Relaxed structures: CuGaO2

In CuGaO2, every Ga atom was replaced by Al, Sc or In. Each began in the structure of CuGaO2, and the atoms and the lattice relaxed within its symmetry.

CuScO2 (P-6m2), unstable to distortion according to a learned potential, relaxed in PBE:
{"group": "P-6m2", "cell": {"a": 3.672, "c": 4.277}, "sites": [["Cu", "1a", 0, 0, 0], ["O", "1b", 0, 0, 0.5], ["O", "1e", "2/3", "1/3", 0], ["Sc", "1f", "2/3", "1/3", 0.5]]}

CuInO2 (P3m1), relaxed in PBE:
{"group": "P3m1", "cell": {"a": 3.477, "c": 5.495}, "sites": [["Cu", "1a", 0, 0, 0.4637], ["In", "1c", "2/3", "1/3", 0.016], ["O", "1a", 0, 0, 0.8778], ["O", "1c", "2/3", "1/3", 0.4031]]}

CuScO2 (P3m1), held on the lattice of CuGaO2, relaxed in PBE:
{"group": "P3m1", "cell": {"a": 3.241, "c": 5.507}, "sites": [["Cu", "1a", 0, 0, 0.4843], ["O", "1a", 0, 0, 0.8863], ["O", "1c", "2/3", "1/3", 0.3677], ["Sc", "1c", "2/3", "1/3", 0.0223]]}
